Relaxed structures: Ge3Si3N8

One point defect at a time was put into Ge3Si3N8: N vacancy (next to 2 Ge and 1 Si); Ge vacancy; N interstitial. The perfect cell has 28 atoms. Its lattice was held, and the atoms relaxed.

A neutral N interstitial in Ge3Si3N8 (R3), 28-atom cell, spin-polarized, relaxed in PBEsol (VASP):
29
Lattice="0 -5.4117 -3.8368 4.6867 -2.7059 3.8368 -4.6867 -2.7059 3.8368" pbc="T T T"
N 0.042 -5.392 -3.531
N -0.312 -5.94 -0.923
N 0.725 -5.117 -0.751
Si 1.271 -6.815 -0.506
Si -1.977 -5.811 -0.5
Si 0.806 -3.434 -0.475
N -2.119 -6.895 0.827
N 2.405 -6.537 0.815
N -0.192 -2.817 0.775
N 2.21 -9.185 1.833
N -4.308 -5.424 1.838
N 2.162 -1.612 1.849
N 0.068 -5.395 2.089
Ge -1.133 -6.731 2.366
Ge 1.832 -5.756 2.358
Ge -0.499 -3.682 2.368
N -0.218 -8.281 2.695
N 2.69 -4.183 2.708
N -2.312 -3.716 2.691
N 2.103 -6.948 3.762
N -2.208 -6.264 3.778
N 0.404 -2.891 3.769
Ge -0.495 -9.078 4.328
Ge -2.883 -3.105 4.343
Ge 3.493 -4.004 4.358
N 0.057 -5.399 5.103
Si 0.56 -3.74 5.246
Si 1.232 -6.681 5.256
Si -1.639 -5.746 5.302
